Orthorhombic LaGaSe3 from first principles

LaGaSe3 was built from LaGaO3 (R-3c) by replacing O by Se, then relaxing it anew from a structure of space group Imma.

How was it computed?
Structure relaxed by PBE in the program VASP. Relaxed separately: the machine-learned potential PET-OMAD-S.

Computing times, on virtual CPUs of a shared server
Method | k-points | One run
PBE (VASP) | 6×6×6 | 3.3 min on 4 CPUs
PET-OMAD-S | n/a | under 1 s on 1 CPU
One run is the wall time to compute the 10-atom cell from scratch, at fixed geometry with those k-points, plus any analysis of its bands, orbitals and charges, which differs between methods.

A machine-learned potential finds that this structure, once disturbed, distorts and gains at least 80 meV per atom. The density of states is a broadened average over interpolated bands, and can be 20% or more from the value at the Fermi level itself. The orbitals' densities at the program's own Fermi level add up to more than the PBE density of states. Two such values in three are over 10% too low, and some by half.

Where are the atoms?
Orthorhombic, Imma (No. 74), with a = 6.944 Å, b = 10.378 Å, c = 7.146 Å
Se 8g (1/4, 0.0654, 3/4), 4e (0, 1/4, 0.398)
Ga 4b (0, 0, 1/2)
La 4e (0, 3/4, 0.025)

What does the calculation predict?
Method | Formation energy (eV/atom) | Volume per atom (Å³) | Density of states at E_F (states/eV per atom)
PBE | −1.105 | 25.75 | 0.10
PET-OMAD-S | −1.026 | 24.82 | n/a

It has no band gap in PBE, and the states at the Fermi level are mainly Se p.

What is known of its stability?
At 0 K, PET-OMAD-S finds it unstable against strain. In PBE another structure, of space group R3c, lies 57 meV/atom lower.